Relaxed structures: GaAlO3

In GaAlO3, one Ga atom in 8 was replaced by Zn, Cd or Hg. All runs used one cell of 40 atoms, in which the atoms and the lattice relaxed.

Zn substituting for Ga in GaAlO3 (R3c), 1 in 8, spin-polarized, relaxed in PBEsol (VASP):
{"group": "R3", "cell": {"a": 9.792, "c": 13.223}, "sites": [["Al", "3a", 0, 0, 0.3504], ["Al", "3a", 0, 0, 0.8485], ["Al", "9b", 0.001, 0.5001, 0.3502], ["Al", "9b", 0.001, 0.5007, 0.8505], ["Ga", "3a", 0, 0, 0.1408], ["Ga", "9b", 0.0004, 0.5006, 0.6413], ["Ga", "9b", 0.0017, 0.5019, 0.1414], ["O", "9b", 0.0085, 0.8529, 0.2527], ["O", "9b", 0.0089, 0.3234, 0.5869], ["O", "9b", 0.0095, 0.1591, 0.7551], ["O", "9b", 0.0096, 0.6866, 0.0854], ["O", "9b", 0.01, 0.1862, 0.0862], ["O", "9b", 0.0117, 0.8183, 0.5849], ["O", "9b", 0.1751, 0.1562, 0.9197], ["O", "9b", 0.1766, 0.02, 0.4198], ["Zn", "3a", 0, 0, 0.6384]]}

Cd substituting for Ga in GaAlO3 (R3c), 1 in 8, spin-polarized, relaxed in PBEsol (VASP):
{"group": "R3", "cell": {"a": 9.858, "c": 13.269}, "sites": [["Al", "3a", 0, 0, 0.3513], ["Al", "3a", 0, 0, 0.8486], ["Al", "9b", 0.0049, 0.5027, 0.8497], ["Al", "9b", 0.1674, 0.337, 0.6838], ["Cd", "3a", 0, 0, 0.6298], ["Ga", "3a", 0, 0, 0.1416], ["Ga", "9b", 0.0005, 0.5021, 0.14], ["Ga", "9b", 0.0006, 0.5013, 0.6406], ["O", "9b", 0.007, 0.8534, 0.2531], ["O", "9b", 0.0073, 0.322, 0.5886], ["O", "9b", 0.0095, 0.6878, 0.0839], ["O", "9b", 0.0111, 0.1856, 0.087], ["O", "9b", 0.0122, 0.1642, 0.7579], ["O", "9b", 0.0139, 0.8039, 0.5824], ["O", "9b", 0.1713, 0.1538, 0.9208], ["O", "9b", 0.1758, 0.02, 0.4219]]}

Hg substituting for Ga in GaAlO3 (R3c), 1 in 8, spin-polarized, relaxed in PBEsol (VASP):
{"group": "R3", "cell": {"a": 9.877, "c": 13.274}, "sites": [["Al", "3a", 0, 0, 0.3518], ["Al", "3a", 0, 0, 0.8491], ["Al", "9b", 0.0059, 0.5023, 0.8494], ["Al", "9b", 0.1681, 0.3385, 0.684], ["Ga", "3a", 0, 0, 0.1421], ["Ga", "9b", 0.0007, 0.5015, 0.6401], ["Ga", "9b", 0.1645, 0.8311, 0.473], ["Hg", "3a", 0, 0, 0.6263], ["O", "9b", 0.0069, 0.8536, 0.2533], ["O", "9b", 0.0075, 0.3221, 0.5888], ["O", "9b", 0.0098, 0.6883, 0.0838], ["O", "9b", 0.0112, 0.1853, 0.0871], ["O", "9b", 0.0135, 0.8004, 0.5824], ["O", "9b", 0.0135, 0.1659, 0.7589], ["O", "9b", 0.1711, 0.1537, 0.9207], ["O", "9b", 0.1759, 0.0197, 0.4222]]}
